Relaxed structures: Ti2SeS

One point defect at a time was put into Ti2SeS: S vacancy; H interstitial. The perfect cell has 32 atoms. Its lattice was held, and the atoms relaxed.

A neutral S vacancy in Ti2SeS (Imm2), 32-atom cell, relaxed in PBE:
{"group": "Fmm2", "cell": {"a": 13.251, "b": 13.385, "c": 11.597}, "sites": [["S", "4a", 0, 0, 0.2511], ["S", "8c", 0, 0.2477, 0.751], ["S", "16e", 0.2496, 0.1257, 0.5016], ["Se", "8b", 0.25, 0.25, 0.2485], ["Se", "8c", 0, 0.1229, 0.9947], ["Se", "8c", 0, 0.1236, 0.5003], ["Se", "8d", 0.2465, 0, 0.7479], ["Ti", "8d", 0.1287, 0, 0.4165], ["Ti", "8d", 0.1319, 0, 0.9202], ["Ti", "16e", 0.1219, 0.1248, 0.1667], ["Ti", "16e", 0.1243, 0.1264, 0.6662], ["Ti", "16e", 0.1273, 0.2498, 0.4171]]}

A neutral H interstitial in Ti2SeS (Imm2), 32-atom cell, relaxed in PBE:
33
Lattice="0 6.6256 -5.7986 0 6.6256 5.7986 6.6926 0 -5.7986" pbc="T T T"
S 5.019 6.601 -8.681
Ti 5.019 8.29 -6.752
Ti 5.019 4.918 -6.745
S 6.69 3.285 -5.78
Se 3.311 6.58 -5.837
H 5.019 8.24 -4.83
Ti 3.344 1.59 -3.858
Ti 0 4.982 -3.864
Ti 3.349 4.986 -3.862
Ti 6.69 4.986 -3.862
Ti 0.002 8.216 -3.858
Ti 3.36 8.217 -3.866
Ti 6.679 8.217 -3.866
Ti 3.346 11.608 -3.864
Se 1.669 3.286 -2.932
Se 5.019 3.283 -2.919
S 1.68 6.6 -2.891
Se 1.678 9.912 -2.932
Se 5.019 9.943 -2.884
S 5.019 6.568 -2.847
Ti 1.664 1.673 -0.972
Ti 1.678 4.902 -0.975
Ti 5.019 4.896 -0.954
Ti 1.682 8.298 -0.972
Ti 5.019 8.296 -0.955
Ti 1.668 11.527 -0.975
S 3.318 3.315 -0.003
Se 0.035 6.58 -0.039
Se 3.349 6.603 -0.02
Se 6.69 6.603 -0.02
S 0.028 9.94 -0.003
S 3.349 9.911 0.019
S 1.666 6.6 2.908
